Relaxed structures: HfNb2Si2C5

In HfNb2Si2C5, every Nb atom was replaced by Mo or W. Each began in the structure of HfNb2Si2C5, and the atoms and the lattice relaxed within its symmetry.

HfMo2Si2C5 (R3m), relaxed in PBEsol:
{"group": "R3m", "cell": {"a": 3.188, "c": 41.845}, "sites": [["C", "3a", 0, 0, 0.0018], ["C", "3a", 0, 0, 0.1308], ["C", "3a", 0, 0, 0.4045], ["C", "3a", 0, 0, 0.5926], ["C", "3a", 0, 0, 0.8674], ["Hf", "3a", 0, 0, 0.9487], ["Mo", "3a", 0, 0, 0.3541], ["Mo", "3a", 0, 0, 0.8176], ["Si", "3a", 0, 0, 0.0845], ["Si", "3a", 0, 0, 0.5482]]}

HfMo2Si2C5 (R3m), relaxed in r2SCAN+SOC:
{"group": "R3m", "cell": {"a": 3.206, "c": 41.899}, "sites": [["C", "3a", 0, 0, 0.1323], ["C", "3a", 0, 0, 0.4073], ["C", "3a", 0, 0, 0.5953], ["C", "3a", 0, 0, 0.8692], ["C", "3a", 0, 0, 0.9984], ["Hf", "3a", 0, 0, 0.0517], ["Mo", "3a", 0, 0, 0.1825], ["Mo", "3a", 0, 0, 0.6462], ["Si", "3a", 0, 0, 0.4517], ["Si", "3a", 0, 0, 0.9154]]}

HfMo2Si2C5 (R3m), relaxed in HSE06:
{"group": "R3m", "cell": {"a": 3.194, "c": 41.816}, "sites": [["C", "3a", 0, 0, 0.1326], ["C", "3a", 0, 0, 0.4074], ["C", "3a", 0, 0, 0.5954], ["C", "3a", 0, 0, 0.8691], ["C", "3a", 0, 0, 0.9979], ["Hf", "3a", 0, 0, 0.0517], ["Mo", "3a", 0, 0, 0.1826], ["Mo", "3a", 0, 0, 0.6459], ["Si", "3a", 0, 0, 0.4519], ["Si", "3a", 0, 0, 0.9154]]}

HfW2Si2C5 (R3m), relaxed in r2SCAN+SOC:
{"group": "R3m", "cell": {"a": 3.197, "c": 42.115}, "sites": [["C", "3a", 0, 0, 0.1323], ["C", "3a", 0, 0, 0.4073], ["C", "3a", 0, 0, 0.5956], ["C", "3a", 0, 0, 0.8694], ["C", "3a", 0, 0, 0.9985], ["Hf", "3a", 0, 0, 0.0517], ["Si", "3a", 0, 0, 0.4515], ["Si", "3a", 0, 0, 0.9153], ["W", "3a", 0, 0, 0.1823], ["W", "3a", 0, 0, 0.646]]}

HfW2Si2C5 (R3m), relaxed in HSE06:
{"group": "R3m", "cell": {"a": 3.189, "c": 42.09}, "sites": [["C", "3a", 0, 0, 0.1324], ["C", "3a", 0, 0, 0.4074], ["C", "3a", 0, 0, 0.5956], ["C", "3a", 0, 0, 0.8694], ["C", "3a", 0, 0, 0.9983], ["Hf", "3a", 0, 0, 0.0518], ["Si", "3a", 0, 0, 0.4517], ["Si", "3a", 0, 0, 0.9154], ["W", "3a", 0, 0, 0.1823], ["W", "3a", 0, 0, 0.6457]]}
